Relaxed structures: MnFe5CoNi

Biaxial strain was applied to MnFe5CoNi in the (001) plane. Positive strain is tensile. Indices refer to the conventional cell of the ordered crystal (Immm). On the tetragonal axes of the simpler crystal in which Mn and Fe aren't told apart, (001) is of the type {100}. The atoms and the rest of the lattice relaxed, so that the only stress is the imposed one.

MnFe5CoNi (Immm), -3% biaxial strain in the (001) plane, spin-polarized, relaxed in PBEsol (VASP):
{"group": "Immm", "cell": {"a": 5.383, "b": 5.453, "c": 5.87}, "sites": [["Co", "2c", 0, 0, 0.5], ["Fe", "2a", 0, 0, 0], ["Fe", "8k", 0.25, 0.25, 0.25], ["Mn", "2b", 0, 0.5, 0.5], ["Ni", "2d", 0, 0.5, 0]]}

MnFe5CoNi (Immm), -1.5% biaxial strain in the (001) plane, spin-polarized, relaxed in PBEsol (VASP):
{"group": "Immm", "cell": {"a": 5.467, "b": 5.538, "c": 5.739}, "sites": [["Co", "2c", 0, 0, 0.5], ["Fe", "2a", 0, 0, 0], ["Fe", "8k", 0.25, 0.25, 0.25], ["Mn", "2b", 0, 0.5, 0.5], ["Ni", "2d", 0, 0.5, 0]]}

MnFe5CoNi (Immm), +1.5% biaxial strain in the (001) plane, spin-polarized, relaxed in PBEsol (VASP):
{"group": "Immm", "cell": {"a": 5.523, "b": 5.633, "c": 5.706}, "sites": [["Co", "2b", 0, 0.5, 0.5], ["Fe", "2a", 0, 0, 0], ["Fe", "8k", 0.25, 0.25, 0.25], ["Mn", "2d", 0, 0.5, 0], ["Ni", "2c", 0, 0, 0.5]]}

MnFe5CoNi (Immm), +3% biaxial strain in the (001) plane, spin-polarized, relaxed in PBEsol (VASP):
{"group": "Immm", "cell": {"a": 5.429, "b": 5.716, "c": 5.791}, "sites": [["Co", "2b", 0, 0.5, 0.5], ["Fe", "2a", 0, 0, 0], ["Fe", "8k", 0.25, 0.25, 0.25], ["Mn", "2d", 0, 0.5, 0], ["Ni", "2c", 0, 0, 0.5]]}

MnFe5CoNi (Immm), +3% biaxial strain in the (001) plane, other dimensions held, spin-polarized, relaxed in PBEsol (VASP):
{"group": "Immm", "cell": {"a": 5.624, "b": 5.716, "c": 5.791}, "sites": [["Co", "2b", 0, 0.5, 0.5], ["Fe", "2a", 0, 0, 0], ["Fe", "8k", 0.25, 0.25, 0.25], ["Mn", "2d", 0, 0.5, 0], ["Ni", "2c", 0, 0, 0.5]]}
